TaTi3C2N2 (I4/mmm)

This crystal was modelled from HfTi3C2N2 (I4/mmm; itself made from TiN by substitution) by replacing Hf by Ta.

Our DFT code relaxed the cell in r2SCAN, with our DFT code's soft PAW datasets, plane waves to 500 eV, Gaussian smearing of 0.1 eV. A copy was also relaxed with PBEsol (our DFT code).

Computing times, on virtual CPUs of a shared AMD EPYC server
Method | k-points | One run
r2SCAN (our DFT code) | 11×11×11 | 51 s on 1 CPU
PBEsol (our DFT code) | 11×11×11 | 28 s on 1 CPU
mBEEF (VASP) | 11×11×11 | not given
r2SCAN+D3(BJ) (our DFT code) | 11×11×11 | 38 s on 1 CPU
HSE06 (our DFT code) | 9×9×9 | 47 s on 6 CPUs
HISS (our DFT code) | 9×9×9 | 46 s on 6 CPUs
One run is the wall time to compute the 8-atom cell from scratch, at fixed geometry with those k-points, plus any analysis of its bands, orbitals and charges, which differs between methods.

The formation energy's elemental references include diamond-cubic C. The resistivity is only the part that phonons cause in a perfect, ordered crystal, by the Boltzmann equation with harmonic phonons and no thermal expansion. In tests, half of 74 compounds measured 1.1 to 2 times r2SCAN's value, or 1.2 to 2.1 times PBEsol's, in part from their defects. A quarter measured more, carbides often several times as much, and a few about a third less than was computed. Spin-orbit coupling is left out, and can matter with Ta: in tests with Ta, W, Re, Ir and Pt, leaving it out put the resistivity 4 to 36% low. The mean over directions is the inverse of the mean conductivity, and is near a polycrystal's value.

The crystal is tetragonal (I4/mmm). Its primitive cell in POSCAR format:
TaTi3C2N2
1.0
-2.1637 2.1637 4.3096
2.1637 -2.1637 4.3096
2.1637 2.1637 -4.3096
C N Ti Ta
2 2 3 1
Direct
0.5 0 0.5
0 0.5 0.5
0.2521 0.2521 0
0.7479 0.7479 0
0.25 0.75 0.5
0.5 0.5 0
0.75 0.25 0.5
0 0 0

Property | Method and value
Formation energy (eV/atom) | r2SCAN gives −1.433, PBEsol gives −1.375
Volume per atom (Å³) | r2SCAN gives 10.09, PBEsol gives 9.90
Resistivity from phonons at 300 K (mean over directions), in μΩ cm | r2SCAN gives 20.7, PBEsol gives 17.5
Bulk modulus (GPa) | PBEsol gives 303

It has no band gap in r2SCAN, and the states at the Fermi level are mainly Ti d. It has none in HSE06 or HISS either. The tight-binding model GFN1-xTB disagrees on the volume per atom, giving 8.95 Å³.

At 0 K, r2SCAN finds no imaginary vibration in a supercell of 512 atoms.